Relaxed structures: Hf2N2Se

Films of Hf2N2Se with (100) faces were cut to different thicknesses. Each has the bulk's composition, and bare surfaces. Indices refer to the conventional cell of the ordered crystal (Immm). The in-plane lattice was held at the bulk's, and all atoms relaxed.

Hf2N2Se (Immm), relaxed in r2SCAN:
{"group": "Immm", "cell": {"a": 3.573, "b": 4.117, "c": 11.88}, "sites": [["Hf", "4i", 0, 0, 0.1776], ["N", "4j", 0, 0.5, 0.2251], ["Se", "2b", 0, 0.5, 0.5]]}

The (100) surface of Hf2N2Se (Immm), 3.6 Å film, relaxed in r2SCAN:
10
Lattice="11.8823 0 0 0 4.1164 0 0 0 14.7753" pbc="T T F"
Se 0 0 5.996
N 3.589 0 6.645
N 8.293 0 6.645
Hf 4.033 2.058 7.11
Hf 7.849 2.058 7.11
Hf 1.908 0 7.665
Hf 9.974 0 7.665
N 2.352 2.058 8.13
N 9.531 2.058 8.13
Se 5.941 2.058 8.779

The (100) surface of Hf2N2Se (Immm), 3.6 Å film, relaxed in PBEsol:
10
Lattice="11.7821 0 0 0 4.1082 0 0 0 14.7753" pbc="T T F"
Se 0 0 6.013
N 3.554 0 6.641
N 8.228 0 6.641
Hf 3.999 2.054 7.087
Hf 7.783 2.054 7.087
Hf 1.892 0 7.689
Hf 9.89 0 7.689
N 2.337 2.054 8.134
N 9.445 2.054 8.134
Se 5.891 2.054 8.762

The (100) surface of Hf2N2Se (Immm), 5.3 Å film, relaxed in r2SCAN:
15
Lattice="11.8823 0 0 0 4.1164 0 0 0 16.5506" pbc="T T F"
Se 0 0 6.484
N 3.368 0 6.459
N 8.515 0 6.459
Hf 3.756 2.058 6.644
Hf 8.126 2.058 6.644
Hf 1.933 0 8.275
Hf 9.949 0 8.275
N 2.62 2.058 8.275
Se 5.941 2.058 8.275
N 9.263 2.058 8.275
Hf 3.756 2.058 9.907
Hf 8.126 2.058 9.907
Se 0 0 10.066
N 3.368 0 10.092
N 8.515 0 10.092

The (100) surface of Hf2N2Se (Immm), 5.3 Å film, relaxed in PBEsol:
15
Lattice="11.7821 0 0 0 4.1082 0 0 0 16.5506" pbc="T T F"
Se 0 0 6.487
N 3.334 0 6.47
N 8.448 0 6.47
Hf 3.731 2.054 6.65
Hf 8.051 2.054 6.65
Hf 1.929 0 8.275
Hf 9.853 0 8.275
N 2.596 2.054 8.275
Se 5.891 2.054 8.275
N 9.186 2.054 8.275
Hf 3.731 2.054 9.901
Hf 8.051 2.054 9.901
Se 0 0 10.064
N 3.334 0 10.081
N 8.448 0 10.081

The (100) surface of Hf2N2Se (Immm), 7.1 Å film, relaxed in r2SCAN:
20
Lattice="11.8823 0 0 0 4.1164 0 0 0 18.3258" pbc="T T F"
N 3.365 0 6.479
N 8.517 0 6.479
Se 0 0 6.621
Hf 3.813 2.058 6.676
Hf 8.07 2.058 6.676
Hf 2.083 0 8.114
Hf 9.799 0 8.114
Se 5.941 2.058 8.081
N 2.689 2.058 8.266
N 9.193 2.058 8.266
N 3.252 0 10.06
N 8.631 0 10.06
Se 0 0 10.244
Hf 3.858 2.058 10.212
Hf 8.024 2.058 10.212
Hf 2.129 0 11.65
Hf 9.754 0 11.65
Se 5.941 2.058 11.704
N 2.576 2.058 11.847
N 9.306 2.058 11.847

The (100) surface of Hf2N2Se (Immm), 7.1 Å film, relaxed in PBEsol:
20
Lattice="11.7821 0 0 0 4.1082 0 0 0 18.3258" pbc="T T F"
N 3.357 0 6.495
N 8.425 0 6.495
Se 0 0 6.623
Hf 3.8 2.054 6.695
Hf 7.982 2.054 6.695
Hf 2.071 0 8.124
Hf 9.712 0 8.124
Se 5.891 2.054 8.14
N 2.663 2.054 8.274
N 9.12 2.054 8.274
N 3.228 0 10.052
N 8.554 0 10.052
Se 0 0 10.186
Hf 3.821 2.054 10.202
Hf 7.962 2.054 10.202
Hf 2.091 0 11.631
Hf 9.691 0 11.631
Se 5.891 2.054 11.703
N 2.534 2.054 11.831
N 9.248 2.054 11.831
